Relaxed structures: TiIr5

Films of TiIr5 were cut with (010) or (100) faces. Each has the bulk's composition, and bare surfaces. The in-plane lattice was held at the bulk's, and all atoms relaxed.

TiIr5 (Cmmm), relaxed in r2SCAN+SOC:
{"group": "Cmmm", "cell": {"a": 3.84, "b": 11.61, "c": 3.845}, "sites": [["Ir", "2c", 0, 0.5, 0.5], ["Ir", "4i", 0, 0.3359, 0], ["Ir", "4j", 0, 0.1676, 0.5], ["Ti", "2a", 0, 0, 0]]}

The (010) surface of TiIr5 (Cmmm), 11.6 Å film, relaxed in r2SCAN:
12
Lattice="3.8446 0 0 0 3.8389 0 0 0 22.6476" pbc="T T F"
Ir 0 0 6.587
Ir 1.922 1.919 6.596
Ti 0 1.919 8.348
Ir 1.922 0 8.433
Ir 0 0 10.342
Ir 1.922 1.919 10.376
Ir 1.922 0 12.271
Ir 0 1.919 12.306
Ir 1.922 1.919 14.215
Ti 0 0 14.3
Ir 1.922 0 16.051
Ir 0 1.919 16.061

The (010) surface of TiIr5 (Cmmm), 11.6 Å film, relaxed in PBEsol:
12
Lattice="3.8258 0 0 0 3.8248 0 0 0 22.6476" pbc="T T F"
Ir 0 0 6.604
Ir 1.913 1.912 6.612
Ir 1.913 0 8.446
Ti 0 1.912 8.358
Ir 0 0 10.352
Ir 1.913 1.912 10.376
Ir 1.913 0 12.272
Ir 0 1.912 12.296
Ir 1.913 1.912 14.201
Ti 0 0 14.289
Ir 1.913 0 16.036
Ir 0 1.912 16.044

The (010) surface of TiIr5 (Cmmm), 11.6 Å film, relaxed in r2SCAN+SOC:
12
Lattice="3.8448 0 0 0 3.8404 0 0 0 22.6476" pbc="T T F"
Ir 0 0 6.579
Ir 1.922 1.92 6.587
Ti 0 1.92 8.347
Ir 1.922 0 8.43
Ir 0 0 10.342
Ir 1.922 1.92 10.373
Ir 1.922 0 12.274
Ir 0 1.92 12.306
Ir 1.922 1.92 14.218
Ti 0 0 14.3
Ir 1.922 0 16.06
Ir 0 1.92 16.068

The (100) surface of TiIr5 (Cmmm), 7.6 Å film, relaxed in r2SCAN:
24
Lattice="3.8446 0 0 0 11.6067 0 0 0 18.7367" pbc="T T F"
Ti 0 5.803 6.515
Ir 1.922 0 6.631
Ir 0 1.897 6.608
Ir 1.922 3.797 6.551
Ir 1.922 7.809 6.551
Ir 0 9.71 6.608
Ir 0 3.919 8.309
Ir 1.922 5.803 8.333
Ir 0 7.688 8.309
Ti 0 0 8.412
Ir 1.922 1.918 8.444
Ir 1.922 9.688 8.444
Ir 1.922 3.885 10.293
Ti 0 5.803 10.325
Ir 1.922 7.722 10.293
Ir 1.922 0 10.404
Ir 0 1.885 10.428
Ir 0 9.722 10.428
Ir 0 3.907 12.129
Ir 1.922 5.803 12.106
Ir 0 7.7 12.129
Ti 0 0 12.222
Ir 1.922 2.006 12.186
Ir 1.922 9.601 12.186

The (100) surface of TiIr5 (Cmmm), 7.6 Å film, relaxed in PBEsol:
24
Lattice="3.8258 0 0 0 11.5539 0 0 0 18.7367" pbc="T T F"
Ti 0 5.777 6.517
Ir 1.913 0 6.639
Ir 0 1.887 6.613
Ir 1.913 3.783 6.564
Ir 1.913 7.77 6.564
Ir 0 9.667 6.613
Ir 0 3.894 8.325
Ir 1.913 5.777 8.338
Ir 0 7.66 8.325
Ti 0 0 8.415
Ir 1.913 1.909 8.446
Ir 1.913 9.644 8.446
Ir 1.913 3.867 10.291
Ti 0 5.777 10.321
Ir 1.913 7.686 10.291
Ir 1.913 0 10.399
Ir 0 1.883 10.412
Ir 0 9.671 10.412
Ir 0 3.89 12.123
Ir 1.913 5.777 12.097
Ir 0 7.664 12.123
Ti 0 0 12.22
Ir 1.913 1.993 12.173
Ir 1.913 9.56 12.173

The (100) surface of TiIr5 (Cmmm), 7.6 Å film, relaxed in r2SCAN+SOC:
24
Lattice="3.8448 0 0 0 11.6104 0 0 0 18.7367" pbc="T T F"
Ti 0 5.805 6.506
Ir 1.922 0 6.634
Ir 0 1.898 6.605
Ir 1.922 3.794 6.55
Ir 1.922 7.817 6.55
Ir 0 9.713 6.605
Ir 0 3.916 8.303
Ir 1.922 5.805 8.321
Ir 0 7.695 8.303
Ti 0 0 8.42
Ir 1.922 1.919 8.44
Ir 1.922 9.691 8.44
Ir 1.922 3.886 10.296
Ti 0 5.805 10.316
Ir 1.922 7.724 10.296
Ir 1.922 0 10.416
Ir 0 1.89 10.434
Ir 0 9.721 10.434
Ir 0 3.908 12.131
Ir 1.922 5.805 12.102
Ir 0 7.703 12.131
Ti 0 0 12.23
Ir 1.922 2.011 12.187
Ir 1.922 9.599 12.187
